Computed properties of In3PAsSb (Pm)

The starting structure is that of InP (F-43m), with 1/3 of the P replaced by Sb and 1/3 of the P replaced by As in one ordered arrangement.

The geometry is from PBE (VASP, 520 eV cutoff) under symmetry constraints. Values from the machine-learned potential MACE-MPA-0 follow a separate relaxation.

Computing times, on virtual CPUs of a shared server
Method | k-points | One run
PBE (VASP) | 3×6×3 | 3.8 min on 2 CPUs
rSCAN (VASP) | 3×6×3 | 10 min on 4 CPUs
HSE06 (VASP) | 2×3×1 | 5.7 min on 2 CPUs
MACE-MPA-0 | n/a | under 1 s on 1 CPU
One run is the wall time to compute the 12-atom cell from scratch, at fixed geometry with those k-points, plus any analysis of its bands, orbitals and charges, which differs between methods.

The formation energy's elemental references include orthorhombic P.

Property | Method and value
Formation energy (eV/atom) | PBE gives −0.161, MACE-MPA-0 gives −0.167
Volume per atom (Å³) | PBE gives 30.71, MACE-MPA-0 gives 30.64
Bulk modulus (GPa) | MACE-MPA-0 gives 50

It has no band gap in PBE.

At 0 K, MACE-MPA-0 finds no imaginary vibration in a supercell of 24 atoms.

Monoclinic, Pm (No. 6), with a = 7.671 Å, b = 4.424 Å, c = 10.859 Å, β = 90.0°
P 1a (0.334, 0, 0.4165), 1b (0.834, 1/2, 0.4155)
As 1a (0.996, 0, 0.7400), 1a (0.672, 0, 0.0930)
In 1a (0.987, 0, 0.9882), 1b (0.841, 1/2, 0.6529), 1a (0.669, 0, 0.3430), 1b (0.513, 1/2, 0.0109), 1a (0.322, 0, 0.6552), 1b (0.165, 1/2, 0.3479)
Sb 1b (0.503, 1/2, 0.7502), 1b (0.164, 1/2, 0.0867)